Relaxed structures: Ta3Al2C

In Ta3Al2C, one Ta atom in 12 was replaced by Ge or Rh. All runs used one cell of 24 atoms, in which the atoms and the lattice relaxed.

Ta3Al2C (P4132), relaxed in GAM (VASP):
{"group": "P4_132", "cell": {"a": 7.03}, "sites": [["Al", "8c", 0.0677, 0.0677, 0.0677], ["C", "4a", 0.125, 0.625, 0.875], ["Ta", "12d", 0.0463, 0.875, 0.7037]]}

Ta3Al2C (P4132), relaxed in LDA (GPAW):
{"group": "P4_132", "cell": {"a": 6.979}, "sites": [["Al", "8c", 0.0695, 0.0695, 0.0695], ["C", "4a", 0.125, 0.625, 0.875], ["Ta", "12d", 0.0452, 0.875, 0.7048]]}

Ta3Al2C (P4132), relaxed in r2SCAN+D3(BJ) (our DFT code):
{"group": "P4_132", "cell": {"a": 7.031}, "sites": [["Al", "8c", 0.0703, 0.0703, 0.0703], ["C", "4a", 0.125, 0.625, 0.875], ["Ta", "12d", 0.0453, 0.875, 0.7047]]}

Ge substituting for Ta in Ta3Al2C (P4132), 1 in 12, relaxed in r2SCAN (our DFT code):
24
Lattice="7.1668 -0.0064 0.0064 -0.0063 6.9977 0.0566 0.0063 0.0566 6.9977" pbc="T T T"
Al 0.498 0.486 0.443
Ta 6.281 4.91 0.364
C 4.475 6.096 0.899
Ta 1.449 3.133 0.983
Al 5.838 2.247 1.25
Ta 3.283 0.854 1.462
Ta 3.906 4.411 2.114
Al 1.29 5.704 2.28
C 2.775 2.591 2.666
Ta 5.673 6.716 2.654
Al 6.637 4.037 3.043
Ge 0.897 1.523 3.26
Ta 4.481 2.118 3.861
Al 3.118 6.505 4.046
C 6.186 0.922 4.335
Ta 2.109 3.853 4.392
Al 4.903 4.797 4.804
Ta 0.34 6.244 4.927
Ta 6.853 2.649 5.596
Al 2.324 1.3 5.781
Ta 5.056 0.371 6.154
C 0.897 4.428 6.165
Al 4.059 3.061 6.54
Ta 2.674 5.619 6.71

Ge substituting for Ta in Ta3Al2C (P4132), 1 in 12, relaxed in PBEsol (our DFT code):
24
Lattice="7.1367 -0.0051 0.0051 -0.0049 6.971 0.0546 0.0049 0.0546 6.971" pbc="T T T"
Al 0.492 0.477 0.436
Ta 6.258 4.892 0.363
C 4.457 6.072 0.891
Ta 1.443 3.123 0.975
Al 5.81 2.236 1.252
Ta 3.269 0.85 1.456
Ta 3.889 4.396 2.105
Al 1.29 5.677 2.262
Ta 5.65 6.692 2.64
C 2.762 2.585 2.654
Al 6.613 4.018 3.038
Ge 0.893 1.503 3.233
Ta 4.462 2.111 3.847
Al 3.109 6.488 4.026
C 6.161 0.919 4.32
Ta 2.095 3.836 4.37
Al 4.886 4.786 4.792
Ta 0.339 6.216 4.908
Ta 6.828 2.635 5.571
Al 2.31 1.302 5.753
Ta 5.034 0.37 6.131
C 0.893 4.408 6.138
Al 4.037 3.056 6.521
Ta 2.66 5.599 6.682

Ge substituting for Ta in Ta3Al2C (P4132), 1 in 12, relaxed in GAM (VASP):
24
Lattice="7.1179 -0.0051 0.0051 -0.005 6.9718 0.0484 0.005 0.0484 6.9718" pbc="T T T"
Al 0.487 0.471 0.44
Ta 6.245 4.887 0.368
C 4.445 6.071 0.885
Ta 1.435 3.123 0.973
Al 5.792 2.228 1.272
Ta 3.246 0.85 1.452
Ta 3.882 4.399 2.105
Al 1.29 5.679 2.252
Ta 5.649 6.686 2.636
C 2.754 2.574 2.658
Al 6.615 3.992 3.05
Ge 0.891 1.465 3.197
Ta 4.45 2.114 3.852
Al 3.103 6.507 4.013
C 6.146 0.921 4.312
Ta 2.092 3.838 4.36
Al 4.882 4.797 4.799
Ta 0.342 6.213 4.903
Ta 6.808 2.623 5.575
Al 2.285 1.312 5.729
Ta 5.017 0.368 6.136
C 0.891 4.398 6.13
Al 4.018 3.062 6.534
Ta 2.65 5.603 6.673

Ge substituting for Ta in Ta3Al2C (P4132), 1 in 12, relaxed in r2SCAN+D3(BJ) (our DFT code):
24
Lattice="7.1344 -0.0078 0.0078 -0.0077 6.9692 0.0563 0.0077 0.0563 6.9692" pbc="T T T"
Al 0.495 0.483 0.442
Ta 6.25 4.888 0.365
C 4.453 6.072 0.897
Ta 1.439 3.12 0.977
Al 5.81 2.235 1.249
Ta 3.263 0.848 1.456
Ta 3.887 4.391 2.109
Al 1.284 5.681 2.27
Ta 5.651 6.687 2.643
C 2.758 2.578 2.657
Al 6.609 4.017 3.034
Ge 0.894 1.512 3.242
Ta 4.461 2.11 3.848
Al 3.104 6.48 4.029
C 6.164 0.919 4.316
Ta 2.099 3.837 4.374
Al 4.881 4.778 4.787
Ta 0.341 6.216 4.906
Ta 6.823 2.636 5.575
Al 2.313 1.296 5.755
Ta 5.035 0.371 6.129
C 0.894 4.411 6.141
Al 4.041 3.049 6.516
Ta 2.665 5.596 6.682

Ge substituting for Ta in Ta3Al2C (P4132), 1 in 12, relaxed in HSE06 (our DFT code):
24
Lattice="7.1575 -0.0076 0.0076 -0.0074 6.9893 0.0608 0.0074 0.0608 6.9893" pbc="T T T"
Al 0.502 0.486 0.442
Ta 6.261 4.9 0.37
C 4.468 6.09 0.903
Ta 1.446 3.123 0.989
Al 5.833 2.241 1.252
Ta 3.279 0.848 1.456
Ta 3.895 4.409 2.117
Al 1.283 5.697 2.281
C 2.775 2.59 2.666
Ta 5.664 6.703 2.651
Al 6.626 4.031 3.046
Ge 0.897 1.525 3.259
Ta 4.475 2.117 3.858
Al 3.11 6.5 4.044
C 6.176 0.924 4.332
Ta 2.107 3.848 4.393
Al 4.895 4.793 4.802
Ta 0.34 6.244 4.918
Ta 6.844 2.652 5.589
Al 2.324 1.304 5.772
Ta 5.056 0.375 6.151
C 0.897 4.431 6.165
Al 4.055 3.061 6.535
Ta 2.682 5.617 6.702

Rh substituting for Ta in Ta3Al2C (P4132), 1 in 12, relaxed in r2SCAN (our DFT code):
24
Lattice="7.0775 -0.0025 0.0025 -0.0024 7.011 0.0242 0.0024 0.0242 7.011" pbc="T T T"
Ta 6.195 4.938 0.348
Al 0.507 0.511 0.499
Ta 1.474 3.192 0.887
C 4.422 6.131 0.894
Al 5.796 2.253 1.268
Ta 3.238 0.878 1.472
Ta 3.854 4.392 2.089
Al 1.261 5.762 2.282
C 2.631 2.561 2.679
Ta 5.608 6.733 2.652
Al 6.61 3.998 3.032
Rh 0.885 1.397 3.144
Ta 4.424 2.106 3.855
Al 3.05 6.53 4.027
C 6.217 0.929 4.311
Ta 2.092 3.833 4.386
Al 4.821 4.782 4.771
Ta 0.294 6.15 4.964
Ta 6.757 2.637 5.582
Al 2.238 1.282 5.748
Ta 4.994 0.34 6.142
C 0.885 4.427 6.174
Al 4.027 3.021 6.532
Ta 2.651 5.609 6.712

Rh substituting for Ta in Ta3Al2C (P4132), 1 in 12, relaxed in PBEsol (our DFT code):
24
Lattice="7.0481 -0.0066 0.0066 -0.0064 6.9823 0.0289 0.0064 0.0289 6.9823" pbc="T T T"
Ta 6.167 4.916 0.355
Al 0.501 0.502 0.491
Ta 1.465 3.175 0.886
C 4.4 6.105 0.898
Al 5.765 2.236 1.274
Ta 3.222 0.869 1.47
Ta 3.833 4.368 2.087
Al 1.258 5.733 2.271
Ta 5.585 6.705 2.645
C 2.617 2.551 2.674
Al 6.587 3.969 3.03
Rh 0.883 1.402 3.142
Ta 4.407 2.098 3.844
Al 3.042 6.509 4.011
C 6.196 0.928 4.297
Ta 2.081 3.82 4.376
Al 4.807 4.769 4.762
Ta 0.293 6.129 4.944
Ta 6.732 2.629 5.567
Al 2.226 1.284 5.716
Ta 4.98 0.34 6.115
C 0.883 4.411 6.151
Al 4.006 3.016 6.516
Ta 2.64 5.59 6.692

Rh substituting for Ta in Ta3Al2C (P4132), 1 in 12, relaxed in GAM (VASP):
24
Lattice="7.0574 -0.0029 0.0029 -0.0028 6.9854 0.0204 0.0028 0.0204 6.9854" pbc="T T T"
Ta 6.178 4.914 0.351
Al 0.489 0.487 0.473
Ta 1.464 3.172 0.877
C 4.409 6.108 0.888
Al 5.763 2.228 1.278
Ta 3.221 0.875 1.459
Ta 3.845 4.375 2.084
Al 1.274 5.716 2.25
Ta 5.599 6.699 2.641
C 2.626 2.547 2.674
Al 6.602 3.964 3.034
Rh 0.883 1.398 3.14
Ta 4.412 2.099 3.843
Al 3.057 6.518 3.993
C 6.197 0.929 4.292
Ta 2.095 3.827 4.372
Al 4.822 4.779 4.77
Ta 0.299 6.12 4.934
Ta 6.728 2.627 5.572
Al 2.221 1.289 5.709
Ta 4.978 0.339 6.12
C 0.883 4.408 6.15
Al 4.001 3.025 6.524
Ta 2.642 5.592 6.679

Rh substituting for Ta in Ta3Al2C (P4132), 1 in 12, relaxed in LDA (GPAW):
24
Lattice="6.9975 -0.0075 0.0075 -0.0073 6.9328 0.03 0.0073 0.03 6.9328" pbc="T T T"
Ta 6.123 4.881 0.354
Al 0.497 0.498 0.486
Ta 1.454 3.152 0.879
C 4.368 6.061 0.893
Al 5.723 2.22 1.265
Ta 3.199 0.862 1.461
Ta 3.805 4.336 2.073
Al 1.249 5.691 2.255
Ta 5.544 6.659 2.627
C 2.598 2.534 2.656
Al 6.539 3.941 3.01
Rh 0.877 1.393 3.121
Ta 4.375 2.084 3.819
Al 3.021 6.462 3.985
C 6.152 0.921 4.269
Ta 2.067 3.794 4.347
Al 4.773 4.736 4.73
Ta 0.292 6.084 4.91
Ta 6.684 2.612 5.529
Al 2.212 1.275 5.676
Ta 4.946 0.338 6.071
C 0.877 4.381 6.108
Al 3.977 2.995 6.471
Ta 2.621 5.552 6.646

Rh substituting for Ta in Ta3Al2C (P4132), 1 in 12, relaxed in r2SCAN+D3(BJ) (our DFT code):
24
Lattice="7.0499 -0.003 0.003 -0.0028 6.9829 0.0249 0.0028 0.0249 6.9829" pbc="T T T"
Ta 6.171 4.916 0.349
Al 0.504 0.507 0.495
Ta 1.467 3.178 0.884
C 4.404 6.106 0.891
Al 5.772 2.242 1.266
Ta 3.222 0.872 1.465
Ta 3.839 4.374 2.083
Al 1.257 5.738 2.272
Ta 5.588 6.705 2.64
C 2.62 2.551 2.67
Al 6.585 3.98 3.022
Rh 0.882 1.392 3.133
Ta 4.407 2.098 3.842
Al 3.039 6.505 4.01
C 6.194 0.927 4.294
Ta 2.085 3.819 4.371
Al 4.804 4.765 4.754
Ta 0.294 6.127 4.943
Ta 6.729 2.628 5.563
Al 2.229 1.279 5.723
Ta 4.975 0.34 6.117
C 0.882 4.41 6.15
Al 4.01 3.01 6.508
Ta 2.64 5.589 6.685

Rh substituting for Ta in Ta3Al2C (P4132), 1 in 12, relaxed in HSE06 (our DFT code):
24
Lattice="7.0847 -0.0032 0.0032 -0.003 6.9937 0.0236 0.003 0.0236 6.9937" pbc="T T T"
Ta 6.207 4.926 0.351
Al 0.506 0.511 0.498
Ta 1.475 3.186 0.885
C 4.426 6.11 0.886
Al 5.798 2.243 1.268
Ta 3.246 0.874 1.465
Ta 3.857 4.376 2.087
Al 1.263 5.748 2.278
Ta 5.608 6.713 2.644
C 2.629 2.549 2.676
Al 6.626 3.981 3.027
Rh 0.886 1.412 3.155
Ta 4.429 2.097 3.844
Al 3.056 6.515 4.013
C 6.229 0.93 4.296
Ta 2.108 3.827 4.377
Al 4.831 4.768 4.754
Ta 0.295 6.135 4.953
Ta 6.749 2.63 5.573
Al 2.231 1.28 5.727
Ta 5.001 0.341 6.123
C 0.886 4.411 6.154
Al 4.027 3.008 6.515
Ta 2.647 5.598 6.696
